Crystal record: Ti5MoC3N3 (P3m1)

Ti5MoC3N3 was modelled from Ti5NbC3N3 (P3m1; itself made from TiN by substitution) by replacing Nb by Mo.

r2SCAN: meta-GGA DFT (our DFT code), gave the structure
HSE06: hybrid DFT (our DFT code), relaxed for itself
PBEsol: plane-wave DFT (our DFT code), relaxed for itself

Computing times, on virtual CPUs of a shared AMD EPYC server
Method | k-points | One run
r2SCAN (our DFT code) | 13×13×2 | 68 s on 1 CPU
r2SCAN (VASP) | 13×13×2 | not given
PBEsol (our DFT code) | 13×13×2 | 38 s on 1 CPU
r2SCAN+SOC (our DFT code) | 13×13×2 | 2 min on 1 CPU
HSE06 (our DFT code) | 12×12×2 | 55 s on 6 CPUs
HISS (our DFT code) | 12×12×2 | 82 s on 4 CPUs
One run is the wall time to compute the 12-atom cell from scratch, at fixed geometry with those k-points, plus any analysis of its bands, orbitals and charges, which differs between methods.

A machine-learned potential finds that this structure, once disturbed, distorts and gains at least 10 meV per atom. The formation energy's elemental references include diamond-cubic C. HSE06 tends to make a metal's bands too wide and its moments too large, so a GGA is often nearer to measurement. The density of states is a broadened average over interpolated bands, and can be 20% or more from the value at the Fermi level itself.

Property | r2SCAN | HSE06 | PBEsol
Formation energy (eV/atom) | −1.309 | −1.242 | −1.254
Volume per atom (Å³) | 9.86 | 9.68 | 9.65
Bulk modulus (GPa) | n/a | n/a | 295
Density of states within 0.4 eV of E_F (states/eV per atom) | 0.34 | 0.26 | 0.35
Shear modulus (GPa) | n/a | n/a | 200

It has no band gap in r2SCAN, and the states at the Fermi level are mainly Ti d and Mo d. It has none in HSE06 or HISS either.

At 0 K, PBEsol finds no imaginary vibration at the zone centre, though the machine-learned potential PET-MAD-S 1.6 finds it unstable, with imaginary vibration in a supercell of 48 atoms (down to 263i cm⁻¹).

The crystal is trigonal, P3m1 (No. 156), with a = 3.022 Å, c = 14.963 Å. Its sites are C 1a (0, 0, 0.2487), 1c (2/3, 1/3, 0.5868), 1b (1/3, 2/3, 0.9167); N 1c (2/3, 1/3, 0.0826), 1b (1/3, 2/3, 0.4127), 1a (0, 0, 0.7505); Ti 1a (0, 0, 0.9990), 1b (1/3, 2/3, 0.1662), 1c (2/3, 1/3, 0.3299), 1b (1/3, 2/3, 0.6662), 1c (2/3, 1/3, 0.8357); Mo 1a (0, 0, 0.5050).